Relaxed structures: BiTaSe4

A uniaxial stress strained a sheet of BiTaSe4 in its plane, at right angles to a shortest lattice vector. Positive strain is tensile. The atoms and the rest of the lattice relaxed, so that the only stress is the imposed one.

A sheet of BiTaSe4, relaxed in PBE (GPAW):
6
Lattice="6.8693 0 0 0 3.6385 0 0 0 16.4643" pbc="T T F"
Se 2.494 0 6.521
Se 5.463 1.819 6.508
Ta 3.52 1.819 8.091
Bi 0.082 0 8.371
Se 2.625 0 9.836
Se 5.348 1.819 9.977

A sheet of BiTaSe4, -1% uniaxial strain in its plane, at right angles to a shortest lattice vector, relaxed in PBE (GPAW):
6
Lattice="6.8017 0 0 0 3.6521 0 0 0 16.4643" pbc="T T F"
Se 2.473 0 6.522
Se 5.41 1.826 6.5
Ta 3.481 1.826 8.103
Bi 0.082 0 8.356
Se 2.592 0 9.843
Se 5.303 1.826 9.979

A sheet of BiTaSe4, -0.5% uniaxial strain in its plane, at right angles to a shortest lattice vector, relaxed in PBE (GPAW):
6
Lattice="6.836 0 0 0 3.6451 0 0 0 16.4643" pbc="T T F"
Se 2.484 0 6.521
Se 5.437 1.823 6.504
Ta 3.501 1.823 8.097
Bi 0.082 0 8.363
Se 2.609 0 9.839
Se 5.326 1.823 9.978

A sheet of BiTaSe4, +0.5% uniaxial strain in its plane, at right angles to a shortest lattice vector, relaxed in PBE (GPAW):
6
Lattice="6.9047 0 0 0 3.6324 0 0 0 16.4643" pbc="T T F"
Se 2.509 0 6.521
Se 5.491 1.816 6.511
Ta 3.54 1.816 8.088
Bi 0.081 0 8.375
Se 2.639 0 9.833
Se 5.373 1.816 9.975

A sheet of BiTaSe4, +1% uniaxial strain in its plane, at right angles to a shortest lattice vector, relaxed in PBE (GPAW):
6
Lattice="6.9391 0 0 0 3.6274 0 0 0 16.4643" pbc="T T F"
Se 2.52 0 6.52
Se 5.519 1.814 6.516
Ta 3.561 1.814 8.081
Bi 0.079 0 8.384
Se 2.657 0 9.828
Se 5.396 1.814 9.974

A sheet of BiTaSe4, +1% uniaxial strain in its plane, at right angles to a shortest lattice vector, other dimensions held, relaxed in PBE (GPAW):
6
Lattice="6.9391 0 0 0 3.6385 0 0 0 16.4643" pbc="T T F"
Se 2.519 0 6.52
Se 5.522 1.819 6.518
Ta 3.56 1.819 8.075
Bi 0.075 0 8.391
Se 2.661 0 9.825
Se 5.394 1.819 9.974
